Relaxed structures: Ti4IrCu

The outermost plane of Cu on both faces of a (110) film of Ti4IrCu was replaced by Li, Ag or Au. The film has 24 atoms in its cell. They relaxed, at the in-plane lattice that an earlier step gave it.

A (110) film of Ti4IrCu, about 8 Å thick, relaxed in PBEsol:
24
Lattice="10.0294 0 0 0 4.2344 0 0 0 19.3515" pbc="T T F"
Ti 1.453 0 6.436
Ti 8.576 0 6.436
Ir 0 2.117 6.601
Ti 3.444 2.117 6.644
Ti 6.586 2.117 6.644
Cu 5.015 0 6.693
Ir 0 0 8.609
Ti 3.315 0 8.583
Ti 6.714 0 8.583
Ti 1.603 2.117 8.587
Ti 8.427 2.117 8.587
Cu 5.015 2.117 8.663
Cu 5.015 0 10.689
Ir 0 2.117 10.743
Ti 1.603 0 10.764
Ti 8.427 0 10.764
Ti 3.315 2.117 10.769
Ti 6.714 2.117 10.769
Ti 3.444 0 12.708
Ti 6.586 0 12.708
Cu 5.015 2.117 12.659
Ir 0 0 12.751
Ti 1.453 2.117 12.915
Ti 8.576 2.117 12.915

A (110) film of Ti4IrCu, about 8 Å thick, relaxed in r2SCAN:
24
Lattice="10.0294 0 0 0 4.2344 0 0 0 19.3515" pbc="T T F"
Ti 1.451 0 6.393
Ti 8.578 0 6.393
Cu 5.015 0 6.626
Ir 0 2.117 6.572
Ti 3.447 2.117 6.593
Ti 6.582 2.117 6.593
Ir 0 0 8.593
Ti 3.332 0 8.567
Ti 6.698 0 8.567
Ti 1.607 2.117 8.58
Cu 5.015 2.117 8.625
Ti 8.422 2.117 8.58
Cu 5.015 0 10.726
Ti 1.607 0 10.771
Ti 8.422 0 10.771
Ir 0 2.117 10.759
Ti 3.332 2.117 10.784
Ti 6.698 2.117 10.784
Cu 5.015 2.117 12.726
Ir 0 0 12.779
Ti 3.447 0 12.759
Ti 6.582 0 12.759
Ti 1.451 2.117 12.959
Ti 8.578 2.117 12.959

A (110) film of Ti4IrCu, about 8 Å thick, with Li for the outermost Cu, spin-polarized, relaxed in PBEsol:
24
Lattice="10.0294 0 0 0 4.2344 0 0 0 19.4772" pbc="T T F"
Li 5.015 0 5.423
Ti 1.46 0 6.499
Ti 8.569 0 6.499
Ir 0 2.117 6.694
Ti 3.487 2.117 6.79
Ti 6.542 2.117 6.79
Ti 3.374 0 8.593
Ti 6.655 0 8.593
Ir 0 0 8.678
Ti 1.627 2.117 8.671
Ti 8.403 2.117 8.671
Cu 5.015 2.117 8.875
Cu 5.015 0 10.602
Ti 1.627 0 10.806
Ti 8.403 0 10.806
Ir 0 2.117 10.799
Ti 3.374 2.117 10.884
Ti 6.655 2.117 10.884
Ti 3.487 0 12.687
Ti 6.542 0 12.687
Ir 0 0 12.783
Ti 1.46 2.117 12.978
Ti 8.569 2.117 12.978
Li 5.015 2.117 14.054

A (110) film of Ti4IrCu, about 8 Å thick, with Li for the outermost Cu, spin-polarized, relaxed in r2SCAN (doubtful):
24
Lattice="10.0294 0 0 0 4.2344 0 0 0 19.4772" pbc="T T F"
Li 5.015 0 5.295
Ti 1.47 0 6.448
Ti 8.559 0 6.448
Ir 0 2.117 6.647
Ti 3.425 2.117 6.666
Ti 6.605 2.117 6.666
Ti 3.405 0 8.581
Ti 6.625 0 8.581
Ir 0 0 8.664
Ti 1.62 2.117 8.664
Ti 8.41 2.117 8.664
Cu 5.015 2.117 8.865
Cu 5.015 0 10.612
Ti 1.62 0 10.813
Ti 8.41 0 10.813
Ir 0 2.117 10.813
Ti 3.405 2.117 10.896
Ti 6.625 2.117 10.896
Ir 0 0 12.831
Ti 3.425 0 12.811
Ti 6.605 0 12.811
Ti 1.47 2.117 13.029
Ti 8.559 2.117 13.029
Li 5.015 2.117 14.182

A (110) film of Ti4IrCu, about 8 Å thick, with Ag for the outermost Cu, spin-polarized, relaxed in PBEsol:
24
Lattice="10.0294 0 0 0 4.2344 0 0 0 19.4772" pbc="T T F"
Ag 5.015 0 6.404
Ti 1.457 0 6.478
Ti 8.573 0 6.478
Ir 0 2.117 6.667
Ti 3.322 2.117 6.691
Ti 6.707 2.117 6.691
Ti 3.327 0 8.643
Ti 6.702 0 8.643
Ir 0 0 8.664
Ti 1.591 2.117 8.668
Ti 8.439 2.117 8.668
Cu 5.015 2.117 8.785
Cu 5.015 0 10.692
Ti 1.591 0 10.809
Ti 8.439 0 10.809
Ir 0 2.117 10.813
Ti 3.327 2.117 10.834
Ti 6.702 2.117 10.834
Ir 0 0 12.81
Ti 3.322 0 12.786
Ti 6.707 0 12.786
Ti 1.457 2.117 12.999
Ti 8.573 2.117 12.999
Ag 5.015 2.117 13.073

A (110) film of Ti4IrCu, about 8 Å thick, with Ag for the outermost Cu, spin-polarized, relaxed in r2SCAN (doubtful):
24
Lattice="10.0294 0 0 0 4.2344 0 0 0 19.4772" pbc="T T F"
Ag 5.015 0 6.375
Ti 1.463 0 6.453
Ti 8.567 0 6.453
Ir 0 2.117 6.622
Ti 3.259 2.117 6.57
Ti 6.771 2.117 6.57
Ti 3.36 0 8.643
Ti 6.67 0 8.643
Ir 0 0 8.657
Ti 1.592 2.117 8.654
Ti 8.437 2.117 8.654
Cu 5.015 2.117 8.795
Cu 5.015 0 10.682
Ti 1.592 0 10.823
Ti 8.437 0 10.823
Ir 0 2.117 10.82
Ti 3.36 2.117 10.834
Ti 6.67 2.117 10.834
Ir 0 0 12.855
Ti 3.259 0 12.907
Ti 6.771 0 12.907
Ti 1.463 2.117 13.024
Ti 8.567 2.117 13.024
Ag 5.015 2.117 13.102

A (110) film of Ti4IrCu, about 8 Å thick, with Au for the outermost Cu, spin-polarized, relaxed in PBEsol:
24
Lattice="10.0294 0 0 0 4.2344 0 0 0 19.4772" pbc="T T F"
Ti 1.456 0 6.474
Ti 8.574 0 6.474
Au 5.015 0 6.61
Ti 3.346 2.117 6.636
Ti 6.683 2.117 6.636
Ir 0 2.117 6.651
Ir 0 0 8.661
Ti 3.303 0 8.669
Ti 6.727 0 8.669
Ti 1.584 2.117 8.651
Ti 8.446 2.117 8.651
Cu 5.015 2.117 8.759
Cu 5.015 0 10.718
Ti 1.584 0 10.826
Ti 8.446 0 10.826
Ir 0 2.117 10.817
Ti 3.303 2.117 10.808
Ti 6.727 2.117 10.808
Ir 0 0 12.826
Ti 3.346 0 12.842
Ti 6.683 0 12.842
Au 5.015 2.117 12.867
Ti 1.456 2.117 13.003
Ti 8.574 2.117 13.003

A (110) film of Ti4IrCu, about 8 Å thick, with Au for the outermost Cu, spin-polarized, relaxed in r2SCAN (doubtful):
24
Lattice="10.0294 0 0 0 4.2344 0 0 0 19.4772" pbc="T T F"
Ti 1.468 0 6.428
Ti 8.561 0 6.428
Au 5.015 0 6.548
Ti 3.291 2.117 6.541
Ti 6.738 2.117 6.541
Ir 0 2.117 6.616
Ir 0 0 8.646
Ti 1.582 2.117 8.641
Ti 8.447 2.117 8.641
Ti 3.335 0 8.658
Ti 6.695 0 8.658
Cu 5.015 2.117 8.792
Cu 5.015 0 10.685
Ti 1.582 0 10.836
Ti 8.447 0 10.836
Ir 0 2.117 10.832
Ti 3.335 2.117 10.819
Ti 6.695 2.117 10.819
Ir 0 0 12.861
Ti 3.291 0 12.937
Ti 6.738 0 12.937
Au 5.015 2.117 12.929
Ti 1.468 2.117 13.049
Ti 8.561 2.117 13.049
